Relaxed structures: MoFe2B4

Biaxial strain was applied to MoFe2B4 in the (100) plane. Positive strain is tensile. The atoms and the rest of the lattice relaxed, so that the only stress is the imposed one.

MoFe2B4 (Immm), +0.75% biaxial strain in the (100) plane, spin-polarized, relaxed in PBE (VASP):
{"group": "Immm", "cell": {"a": 2.967, "b": 3.116, "c": 12.687}, "sites": [["B", "4i", 0, 0, 0.3477], ["B", "4j", 0, 0.5, 0.074], ["Fe", "4i", 0, 0, 0.1839], ["Mo", "2b", 0, 0.5, 0.5]]}

MoFe2B4 (Immm), +1.5% biaxial strain in the (100) plane, spin-polarized, relaxed in PBE (VASP):
{"group": "Immm", "cell": {"a": 2.952, "b": 3.139, "c": 12.782}, "sites": [["B", "4i", 0, 0, 0.3475], ["B", "4j", 0, 0.5, 0.074], ["Fe", "4i", 0, 0, 0.1837], ["Mo", "2b", 0, 0.5, 0.5]]}

MoFe2B4 (Immm), +2.25% biaxial strain in the (100) plane, spin-polarized, relaxed in PBE (VASP):
{"group": "Immm", "cell": {"a": 2.938, "b": 3.162, "c": 12.876}, "sites": [["B", "4i", 0, 0, 0.3474], ["B", "4j", 0, 0.5, 0.0741], ["Fe", "4i", 0, 0, 0.1834], ["Mo", "2b", 0, 0.5, 0.5]]}

MoFe2B4 (Immm), +2.25% biaxial strain in the (100) plane, other dimensions held, spin-polarized, relaxed in PBE (VASP):
{"group": "Immm", "cell": {"a": 2.983, "b": 3.162, "c": 12.876}, "sites": [["B", "4i", 0, 0, 0.3479], ["B", "4j", 0, 0.5, 0.0741], ["Fe", "4i", 0, 0, 0.1835], ["Mo", "2b", 0, 0.5, 0.5]]}
